Relaxed structures: TiPdNiGa

One point defect at a time was put into TiPdNiGa: Ni-on-Ti antisite; Ga vacancy; Pd vacancy. The perfect cell has 32 atoms. Its lattice was held, and the atoms relaxed.

A neutral Ni-on-Ti antisite in TiPdNiGa (F-43m), 32-atom cell, relaxed in r2SCAN (VASP):
{"group": "F-43m", "cell": {"a": 12.084}, "sites": [["Ga", "4c", 0.25, 0.25, 0.25], ["Ga", "4d", 0.25, 0.25, 0.75], ["Ga", "24f", 0, 0, 0.2475], ["Ni", "4a", 0, 0, 0], ["Ni", "16e", 0.124, 0.124, 0.624], ["Ni", "16e", 0.1258, 0.1258, 0.1258], ["Pd", "16e", 0.1246, 0.1246, 0.8754], ["Pd", "16e", 0.1249, 0.1249, 0.3751], ["Ti", "4b", 0, 0, 0.5], ["Ti", "24g", 0.0004, 0.25, 0.75]]}

A neutral Ni-on-Ti antisite in TiPdNiGa (F-43m), 32-atom cell, relaxed in PBEsol (VASP):
{"group": "F-43m", "cell": {"a": 12.016}, "sites": [["Ga", "4c", 0.25, 0.25, 0.25], ["Ga", "4d", 0.25, 0.25, 0.75], ["Ga", "24f", 0, 0, 0.2476], ["Ni", "4a", 0, 0, 0], ["Ni", "16e", 0.1237, 0.1237, 0.6237], ["Ni", "16e", 0.1259, 0.1259, 0.1259], ["Pd", "16e", 0.1245, 0.1245, 0.8755], ["Pd", "16e", 0.1249, 0.1249, 0.3751], ["Ti", "4b", 0, 0, 0.5], ["Ti", "24g", 0.0005, 0.25, 0.75]]}

A neutral Ga vacancy in TiPdNiGa (F-43m), 32-atom cell, relaxed in r2SCAN (VASP):
{"group": "F-43m", "cell": {"a": 12.084}, "sites": [["Ga", "4c", 0.25, 0.25, 0.25], ["Ga", "24f", 0, 0, 0.2471], ["Ni", "16e", 0.1247, 0.1247, 0.1247], ["Ni", "16e", 0.1258, 0.1258, 0.6258], ["Pd", "16e", 0.1246, 0.1246, 0.3754], ["Pd", "16e", 0.1326, 0.1326, 0.8674], ["Ti", "4a", 0, 0, 0], ["Ti", "4b", 0, 0, 0.5], ["Ti", "24g", 0.0002, 0.25, 0.75]]}

A neutral Ga vacancy in TiPdNiGa (F-43m), 32-atom cell, relaxed in PBEsol (VASP):
{"group": "F-43m", "cell": {"a": 12.016}, "sites": [["Ga", "4c", 0.25, 0.25, 0.25], ["Ga", "24f", 0, 0, 0.247], ["Ni", "16e", 0.1248, 0.1248, 0.1248], ["Ni", "16e", 0.1266, 0.1266, 0.6266], ["Pd", "16e", 0.1245, 0.1245, 0.3755], ["Pd", "16e", 0.133, 0.133, 0.867], ["Ti", "4a", 0, 0, 0], ["Ti", "4b", 0, 0, 0.5], ["Ti", "24g", 0.0001, 0.25, 0.75]]}

A neutral Pd vacancy in TiPdNiGa (F-43m), 32-atom cell, relaxed in r2SCAN (VASP):
{"group": "F-43m", "cell": {"a": 12.084}, "sites": [["Ga", "16e", 0.122, 0.122, 0.878], ["Ga", "16e", 0.1261, 0.1261, 0.3739], ["Ni", "4c", 0.25, 0.25, 0.25], ["Ni", "4d", 0.25, 0.25, 0.75], ["Ni", "24f", 0, 0, 0.2497], ["Pd", "4b", 0, 0, 0.5], ["Pd", "24g", 0.0023, 0.25, 0.25], ["Ti", "16e", 0.1159, 0.1159, 0.1159], ["Ti", "16e", 0.1255, 0.1255, 0.6255]]}

A neutral Pd vacancy in TiPdNiGa (F-43m), 32-atom cell, relaxed in PBEsol (VASP):
{"group": "F-43m", "cell": {"a": 12.016}, "sites": [["Ga", "16e", 0.1219, 0.1219, 0.8781], ["Ga", "16e", 0.1263, 0.1263, 0.3737], ["Ni", "4c", 0.25, 0.25, 0.25], ["Ni", "4d", 0.25, 0.25, 0.75], ["Ni", "24f", 0, 0, 0.2513], ["Pd", "4b", 0, 0, 0.5], ["Pd", "24g", 0.0022, 0.25, 0.25], ["Ti", "16e", 0.1151, 0.1151, 0.1151], ["Ti", "16e", 0.1255, 0.1255, 0.6255]]}
